Relaxed structures: HfTi3Si2C6

In HfTi3Si2C6, one Hf atom in 4 was replaced by Zr or Ta. All runs used one cell of 48 atoms, in which the atoms and the lattice relaxed.

HfTi3Si2C6 (P3m1), relaxed in r2SCAN+D3(BJ)-ATM:
{"group": "P3m1", "cell": {"a": 3.278, "c": 16.139}, "sites": [["C", "1a", 0, 0, 0.2086], ["C", "1a", 0, 0, 0.5312], ["C", "1b", "1/3", "2/3", 0.3605], ["C", "1b", "1/3", "2/3", 0.8883], ["C", "1c", "2/3", "1/3", 0.0361], ["C", "1c", "2/3", "1/3", 0.722], ["Hf", "1a", 0, 0, 0.6676], ["Si", "1a", 0, 0, 0.3266], ["Si", "1b", "1/3", "2/3", 0.0029], ["Ti", "1b", "1/3", "2/3", 0.4893], ["Ti", "1c", "2/3", "1/3", 0.1648], ["Ti", "1c", "2/3", "1/3", 0.8482]]}

Zr substituting for Hf in HfTi3Si2C6 (P3m1), 1 in 4, relaxed in r2SCAN:
{"group": "P3m1", "cell": {"a": 6.575, "c": 16.199}, "sites": [["C", "1a", 0, 0, 0.2086], ["C", "1a", 0, 0, 0.529], ["C", "1b", "1/3", "2/3", 0.0363], ["C", "1b", "1/3", "2/3", 0.7216], ["C", "1c", "2/3", "1/3", 0.3606], ["C", "1c", "2/3", "1/3", 0.8886], ["C", "3d", 0, 0.5, 0.5316], ["C", "3d", 0.1668, 0.3337, 0.3603], ["C", "3d", 0.1669, 0.3337, 0.8885], ["C", "3d", 0.3333, 0.1666, 0.0362], ["C", "3d", 0.3348, 0.1674, 0.7225], ["C", "3d", 0.5001, 0.0001, 0.2085], ["Hf", "3d", 0.5001, 0.0002, 0.6678], ["Si", "1a", 0, 0, 0.3266], ["Si", "1c", "2/3", "1/3", 0.0031], ["Si", "3d", 0.1667, 0.3335, 0.0029], ["Si", "3d", 0.5, 0.0001, 0.3264], ["Ti", "1b", "1/3", "2/3", 0.1649], ["Ti", "1b", "1/3", "2/3", 0.848], ["Ti", "1c", "2/3", "1/3", 0.4896], ["Ti", "3d", 0.1669, 0.3337, 0.4889], ["Ti", "3d", 0.3333, 0.1666, 0.1648], ["Ti", "3d", 0.3336, 0.1668, 0.8486], ["Zr", "1a", 0, 0, 0.6673]]}

Zr substituting for Hf in HfTi3Si2C6 (P3m1), 1 in 4, relaxed in PBEsol:
{"group": "P3m1", "cell": {"a": 6.543, "c": 16.113}, "sites": [["C", "1a", 0, 0, 0.2084], ["C", "1a", 0, 0, 0.5288], ["C", "1b", "1/3", "2/3", 0.0361], ["C", "1b", "1/3", "2/3", 0.7217], ["C", "1c", "2/3", "1/3", 0.361], ["C", "1c", "2/3", "1/3", 0.8883], ["C", "3d", 0.0001, 0.5, 0.5311], ["C", "3d", 0.1668, 0.3336, 0.3607], ["C", "3d", 0.1669, 0.3338, 0.8881], ["C", "3d", 0.3333, 0.1666, 0.0359], ["C", "3d", 0.3344, 0.1672, 0.7227], ["C", "3d", 0.5001, 0.0001, 0.2083], ["Hf", "3d", 0.5002, 0.0003, 0.6672], ["Si", "1a", 0, 0, 0.3274], ["Si", "1c", "2/3", "1/3", 0.0034], ["Si", "3d", 0.1667, 0.3335, 0.0033], ["Si", "3d", 0.5, 0.0001, 0.3272], ["Ti", "1b", "1/3", "2/3", 0.1646], ["Ti", "1b", "1/3", "2/3", 0.8478], ["Ti", "1c", "2/3", "1/3", 0.4899], ["Ti", "3d", 0.1669, 0.3337, 0.4893], ["Ti", "3d", 0.3333, 0.1666, 0.1645], ["Ti", "3d", 0.3335, 0.1668, 0.8486], ["Zr", "1a", 0, 0, 0.6668]]}

Zr substituting for Hf in HfTi3Si2C6 (P3m1), 1 in 4, relaxed in r2SCAN+D3(BJ)-ATM:
{"group": "P3m1", "cell": {"a": 6.558, "c": 16.155}, "sites": [["C", "1a", 0, 0, 0.2086], ["C", "1a", 0, 0, 0.5289], ["C", "1b", "1/3", "2/3", 0.0363], ["C", "1b", "1/3", "2/3", 0.7217], ["C", "1c", "2/3", "1/3", 0.3605], ["C", "1c", "2/3", "1/3", 0.8887], ["C", "3d", 0, 0.5, 0.5315], ["C", "3d", 0.1668, 0.3337, 0.3602], ["C", "3d", 0.1669, 0.3337, 0.8885], ["C", "3d", 0.3333, 0.1666, 0.0361], ["C", "3d", 0.3347, 0.1674, 0.7226], ["C", "3d", 0.5001, 0.0001, 0.2085], ["Hf", "3d", 0.5001, 0.0002, 0.6677], ["Si", "1a", 0, 0, 0.3266], ["Si", "1c", "2/3", "1/3", 0.0032], ["Si", "3d", 0.1667, 0.3335, 0.0031], ["Si", "3d", 0.5, 0.0001, 0.3264], ["Ti", "1b", "1/3", "2/3", 0.1648], ["Ti", "1b", "1/3", "2/3", 0.8481], ["Ti", "1c", "2/3", "1/3", 0.4895], ["Ti", "3d", 0.1669, 0.3338, 0.4888], ["Ti", "3d", 0.3333, 0.1666, 0.1647], ["Ti", "3d", 0.3336, 0.1668, 0.8488], ["Zr", "1a", 0, 0, 0.6672]]}

Ta substituting for Hf in HfTi3Si2C6 (P3m1), 1 in 4, spin-polarized, relaxed in r2SCAN:
{"group": "P3m1", "cell": {"a": 6.56, "c": 16.157}, "sites": [["C", "1a", 0, 0, 0.2086], ["C", "1a", 0, 0, 0.5395], ["C", "1b", "1/3", "2/3", 0.0358], ["C", "1b", "1/3", "2/3", 0.7215], ["C", "1c", "2/3", "1/3", 0.3604], ["C", "1c", "2/3", "1/3", 0.887], ["C", "3d", 0.0001, 0.5001, 0.2089], ["C", "3d", 0.0002, 0.5001, 0.5305], ["C", "3d", 0.1662, 0.3324, 0.3615], ["C", "3d", 0.1664, 0.3329, 0.8879], ["C", "3d", 0.3244, 0.1622, 0.7199], ["C", "3d", 0.3337, 0.1668, 0.0356], ["Hf", "3d", 0.0019, 0.501, 0.6659], ["Si", "1a", 0, 0, 0.3269], ["Si", "1c", "2/3", "1/3", 0.0022], ["Si", "3d", 0.0003, 0.5001, 0.3274], ["Si", "3d", 0.1667, 0.3334, 0.0027], ["Ta", "1a", 0, 0, 0.6693], ["Ti", "1b", "1/3", "2/3", 0.165], ["Ti", "1b", "1/3", "2/3", 0.8476], ["Ti", "1c", "2/3", "1/3", 0.4886], ["Ti", "3d", 0.166, 0.332, 0.4912], ["Ti", "3d", 0.3323, 0.1662, 0.8477], ["Ti", "3d", 0.3336, 0.1668, 0.1649]]}

Ta substituting for Hf in HfTi3Si2C6 (P3m1), 1 in 4, spin-polarized, relaxed in PBEsol:
{"group": "P3m1", "cell": {"a": 6.53, "c": 16.072}, "sites": [["C", "1a", 0, 0, 0.2084], ["C", "1a", 0, 0, 0.5391], ["C", "1b", "1/3", "2/3", 0.0355], ["C", "1b", "1/3", "2/3", 0.7217], ["C", "1c", "2/3", "1/3", 0.3607], ["C", "1c", "2/3", "1/3", 0.8867], ["C", "3d", 0.0001, 0.5001, 0.2088], ["C", "3d", 0.0003, 0.5001, 0.5301], ["C", "3d", 0.1662, 0.3324, 0.3619], ["C", "3d", 0.1664, 0.3329, 0.8875], ["C", "3d", 0.3245, 0.1623, 0.7202], ["C", "3d", 0.3336, 0.1668, 0.0353], ["Hf", "3d", 0.0015, 0.5007, 0.6655], ["Si", "1a", 0, 0, 0.3275], ["Si", "1c", "2/3", "1/3", 0.0025], ["Si", "3d", 0.0003, 0.5001, 0.3282], ["Si", "3d", 0.1667, 0.3334, 0.003], ["Ta", "1a", 0, 0, 0.6689], ["Ti", "1b", "1/3", "2/3", 0.1648], ["Ti", "1b", "1/3", "2/3", 0.8477], ["Ti", "1c", "2/3", "1/3", 0.489], ["Ti", "3d", 0.1659, 0.3318, 0.4914], ["Ti", "3d", 0.3325, 0.1662, 0.8477], ["Ti", "3d", 0.3337, 0.1668, 0.1646]]}

Ta substituting for Hf in HfTi3Si2C6 (P3m1), 1 in 4, spin-polarized, relaxed in r2SCAN+D3(BJ)-ATM:
{"group": "P3m1", "cell": {"a": 6.544, "c": 16.115}, "sites": [["C", "1a", 0, 0, 0.2086], ["C", "1a", 0, 0, 0.5395], ["C", "1b", "1/3", "2/3", 0.0357], ["C", "1b", "1/3", "2/3", 0.7216], ["C", "1c", "2/3", "1/3", 0.3603], ["C", "1c", "2/3", "1/3", 0.887], ["C", "3d", 0.0001, 0.5001, 0.2089], ["C", "3d", 0.0002, 0.5001, 0.5304], ["C", "3d", 0.1662, 0.3324, 0.3614], ["C", "3d", 0.1664, 0.3329, 0.8879], ["C", "3d", 0.3246, 0.1623, 0.72], ["C", "3d", 0.3337, 0.1668, 0.0356], ["Hf", "3d", 0.0019, 0.5009, 0.6658], ["Si", "1a", 0, 0, 0.3269], ["Si", "1c", "2/3", "1/3", 0.0023], ["Si", "3d", 0.0003, 0.5001, 0.3275], ["Si", "3d", 0.1667, 0.3334, 0.0028], ["Ta", "1a", 0, 0, 0.6693], ["Ti", "1b", "1/3", "2/3", 0.165], ["Ti", "1b", "1/3", "2/3", 0.8477], ["Ti", "1c", "2/3", "1/3", 0.4885], ["Ti", "3d", 0.166, 0.332, 0.4911], ["Ti", "3d", 0.3324, 0.1662, 0.8478], ["Ti", "3d", 0.3336, 0.1668, 0.1649]]}
